Relaxed structures: Hf2SSe2Te

In strained Hf2SSe2Te, one S atom in 4 was replaced by Cl or Br. All runs used one cell of 24 atoms, in which the atoms and the lattice normal to the strained plane relaxed.

Hf2SSe2Te (P3m1), under +1.2% of biaxial strain in the (0001) plane (on the ordered crystal's own axes), relaxed in optB86b-vdW (VASP):
{"group": "P3m1", "cell": {"a": 3.755, "c": 12.527}, "sites": [["Hf", "1b", "1/3", "2/3", 0.0172], ["Hf", "1b", "1/3", "2/3", 0.4865], ["S", "1a", 0, 0, 0.3776], ["Se", "1c", "2/3", "1/3", 0.1391], ["Se", "1c", "2/3", "1/3", 0.6142], ["Te", "1a", 0, 0, 0.8654]]}

Cl substituting for S in Hf2SSe2Te (P3m1), under +1.2% of biaxial strain in the (0001) plane (on the ordered crystal's own axes), 1 in 4, relaxed in PBE+D3(BJ) (GPAW):
{"group": "P3m1", "cell": {"a": 7.51, "c": 12.296}, "sites": [["Cl", "1a", 0, 0, 0.6295], ["Hf", "1c", "2/3", "1/3", 0.5119], ["Hf", "1c", "2/3", "1/3", 0.9843], ["Hf", "3d", 0.1667, 0.3334, 0.9845], ["Hf", "3d", 0.1735, 0.3471, 0.5094], ["S", "3d", 0.0015, 0.5007, 0.624], ["Se", "1b", "1/3", "2/3", 0.376], ["Se", "1b", "1/3", "2/3", 0.8602], ["Se", "3d", 0.3297, 0.1648, 0.3843], ["Se", "3d", 0.3338, 0.1669, 0.8601], ["Te", "1a", 0, 0, 0.1378], ["Te", "3d", 0.5002, 0.0004, 0.1379]]}

Br substituting for S in Hf2SSe2Te (P3m1), under +1.2% of biaxial strain in the (0001) plane (on the ordered crystal's own axes), 1 in 4, relaxed in PBE+D3(BJ) (GPAW):
{"group": "P3m1", "cell": {"a": 7.51, "c": 12.385}, "sites": [["Br", "1a", 0, 0, 0.64], ["Hf", "1c", "2/3", "1/3", 0.5101], ["Hf", "1c", "2/3", "1/3", 0.9864], ["Hf", "3d", 0.1668, 0.3336, 0.9856], ["Hf", "3d", 0.1745, 0.349, 0.5064], ["S", "3d", 0.0017, 0.5009, 0.6211], ["Se", "1b", "1/3", "2/3", 0.3731], ["Se", "1b", "1/3", "2/3", 0.8617], ["Se", "3d", 0.3298, 0.1649, 0.3831], ["Se", "3d", 0.3349, 0.1674, 0.8625], ["Te", "1a", 0, 0, 0.1378], ["Te", "3d", 0.5, 0.0001, 0.1382]]}

Br substituting for S in Hf2SSe2Te (P3m1), under +1.2% of biaxial strain in the (0001) plane (on the ordered crystal's own axes), 1 in 4, relaxed in optB86b-vdW (VASP):
{"group": "P3m1", "cell": {"a": 7.51, "c": 12.64}, "sites": [["Br", "1a", 0, 0, 0.6386], ["Hf", "1c", "2/3", "1/3", 0.5105], ["Hf", "1c", "2/3", "1/3", 0.9856], ["Hf", "3d", 0.1668, 0.3335, 0.9849], ["Hf", "3d", 0.1745, 0.3491, 0.5072], ["S", "3d", 0.0018, 0.5009, 0.6195], ["Se", "1b", "1/3", "2/3", 0.3763], ["Se", "1b", "1/3", "2/3", 0.8635], ["Se", "3d", 0.3297, 0.1649, 0.3863], ["Se", "3d", 0.3346, 0.1673, 0.8641], ["Te", "1a", 0, 0, 0.1347], ["Te", "3d", 0.5, 0, 0.1351]]}
